Relaxed structures: Ba4Ti3O10

Hydrostatic pressure was applied to Ba4Ti3O10. The atoms and the lattice relaxed at each pressure.

Ba4Ti3O10 (Cmce), relaxed in r2SCAN (VASP):
{"group": "Cmce", "cell": {"a": 5.675, "b": 5.68, "c": 29.298}, "sites": [["Ba", "8f", 0, 0.003, 0.9326], ["Ba", "8f", 0, 0.0055, 0.7984], ["O", "8c", 0.25, 0.25, 0], ["O", "8f", 0, 0.0015, 0.4321], ["O", "8f", 0, 0.0029, 0.2964], ["O", "16g", 0.2471, 0.245, 0.6369], ["Ti", "4b", 0, 0, 0.5], ["Ti", "8f", 0, 0.0151, 0.6374]]}

Ba4Ti3O10 (Cmce), at 3 GPa, relaxed in r2SCAN (VASP):
{"group": "Cmce", "cell": {"a": 5.631, "b": 5.632, "c": 29.108}, "sites": [["Ba", "8f", 0, 0.0015, 0.9323], ["Ba", "8f", 0, 0.0028, 0.7979], ["O", "8c", 0.25, 0.25, 0], ["O", "8f", 0, 0.0007, 0.4319], ["O", "8f", 0, 0.0011, 0.2958], ["O", "16g", 0.2488, 0.2478, 0.6372], ["Ti", "4b", 0, 0, 0.5], ["Ti", "8f", 0, 0.0079, 0.6376]]}

Ba4Ti3O10 (Cmce), at 3 GPa, relaxed in PBEsol (Quantum ESPRESSO):
{"group": "Cmce", "cell": {"a": 5.603, "b": 5.604, "c": 28.952}, "sites": [["Ba", "8f", 0, 0.0014, 0.9322], ["Ba", "8f", 0, 0.0025, 0.798], ["O", "8c", 0.25, 0.25, 0], ["O", "8f", 0, 0.001, 0.4318], ["O", "8f", 0, 0.0019, 0.2955], ["O", "16g", 0.2489, 0.247, 0.6372], ["Ti", "4b", 0, 0, 0.5], ["Ti", "8f", 0, 0.0083, 0.6378]]}

Ba4Ti3O10 (Cmce), at 6 GPa, relaxed in r2SCAN (VASP):
{"group": "Cmce", "cell": {"a": 5.596, "b": 5.596, "c": 28.924}, "sites": [["Ba", "8f", 0, 0.0003, 0.932], ["Ba", "8f", 0, 0.0005, 0.7974], ["O", "8c", 0.25, 0.25, 0], ["O", "8f", 0, 0.0001, 0.4317], ["O", "8f", 0, 0.0002, 0.2952], ["O", "16g", 0.2498, 0.2496, 0.6374], ["Ti", "4b", 0, 0, 0.5], ["Ti", "8f", 0, 0.0013, 0.6379]]}

Ba4Ti3O10 (Cmce), at 6 GPa, relaxed in PBEsol (Quantum ESPRESSO):
{"group": "Cmce", "cell": {"a": 5.569, "b": 5.569, "c": 28.776}, "sites": [["Ba", "8f", 0, 0.0002, 0.932], ["Ba", "8f", 0, 0.0004, 0.7976], ["O", "8c", 0.25, 0.25, 0], ["O", "8f", 0, 0.0002, 0.4316], ["O", "8f", 0, 0.0003, 0.2951], ["O", "16g", 0.2499, 0.2495, 0.6374], ["Ti", "4b", 0, 0, 0.5], ["Ti", "8f", 0, 0.0013, 0.638]]}

Ba4Ti3O10 (Cmce), at 9 GPa, relaxed in r2SCAN (VASP):
{"group": "Cmce", "cell": {"a": 5.566, "b": 5.566, "c": 28.753}, "sites": [["Ba", "8f", 0, 0, 0.7971], ["Ba", "8f", 0, 0, 0.9319], ["O", "8c", 0.25, 0.25, 0], ["O", "8f", 0, 0, 0.4315], ["O", "8f", 0, 0.0001, 0.2948], ["O", "16g", 0.25, 0.2499, 0.6376], ["Ti", "4b", 0, 0, 0.5], ["Ti", "8f", 0, 0.0001, 0.6381]]}

Ba4Ti3O10 (Cmce), at 9 GPa, relaxed in PBEsol (Quantum ESPRESSO):
{"group": "Cmce", "cell": {"a": 5.54, "b": 5.54, "c": 28.609}, "sites": [["Ba", "8f", 0, 0, 0.9319], ["Ba", "8f", 0, 0.0001, 0.7973], ["O", "8c", 0.25, 0.25, 0], ["O", "8f", 0, 0, 0.4315], ["O", "8f", 0, 0.0001, 0.2947], ["O", "16g", 0.25, 0.2499, 0.8625], ["Ti", "4b", 0, 0, 0.5], ["Ti", "8f", 0, 0.0002, 0.6381]]}
